Crystal record: ScGeS (P4/nmm)

This crystal was derived from YGeS (P4/nmm) by replacing Y by Sc.

How was it computed?
Our DFT code relaxed the cell in PBEsol, with our DFT code's soft PAW datasets, plane waves to 420 eV, Gaussian smearing of 0.1 eV. A copy was also relaxed with the hybrid HSE06 (our DFT code), the machine-learned potential MACE-MPA-0 and r2SCAN (our DFT code).

Computing times, on virtual CPUs of a shared Intel Xeon server
Method | k-points | One run
PBEsol (our DFT code) | 9×9×4 | 24 s on 1 CPU
MN12-L (VASP) | 9×9×4 | not given
r2SCAN (our DFT code) | 9×9×4 | 16 s on 1 CPU
HSEsol (VASP) | 5×5×2 | not given
HSE06 (our DFT code) | 7×7×3 | 2.4 min on 2 CPUs
MACE-MPA-0 | n/a | under 1 s on 1 CPU
One run is the wall time to compute the 6-atom cell from scratch, at fixed geometry with those k-points, plus any analysis of its bands, orbitals and charges, which differs between methods.

The formation energy's elemental references include the S8 molecule. HSE06 tends to make a metal's bands too wide and its moments too large, so a GGA is often nearer to measurement. The density of states is a broadened average over interpolated bands, and can be 20% or more from the value at the Fermi level itself.

Where are the atoms?
The crystal is tetragonal (P4/nmm). Its primitive cell in extended XYZ format, in Å:
6
Lattice="3.5815 0 0 0 3.5815 0 0 0 8.2189" pbc="T T T"
S 1.791 0 5.114
S 0 1.791 3.105
Ge 0 0 0
Ge 1.791 1.791 0
Sc 1.791 0 2.447
Sc 0 1.791 5.772

What does the calculation predict?
Property | PBEsol | HSE06 | MACE-MPA-0 | r2SCAN
Formation energy (eV/atom) | −1.285 | −1.296 | −1.210 | −1.342
Volume per atom (Å³) | 17.57 | 18.07 | 17.89 | 18.17
Bulk modulus (GPa) | 95 | n/a | 80 | 93
Density of states at E_F (states/eV per atom) | 0.33 | 0.26 | n/a | 0.32
Shear modulus (GPa) | 60 | n/a | 57 | 58
Debye temperature from elasticity (K) | 453 | n/a | 441 | 450
Highest phonon at Γ (cm⁻¹) | 302 | 294 | 255 | 296

It has no band gap in PBEsol, and the states at the Fermi level are mainly Sc d and Ge p. It has none in HSE06 either.

What is known of its stability?
At 0 K, PBEsol finds no imaginary vibration at the zone centre, though HSE06 finds it unstable, with imaginary vibration at the zone centre (down to 76i cm⁻¹).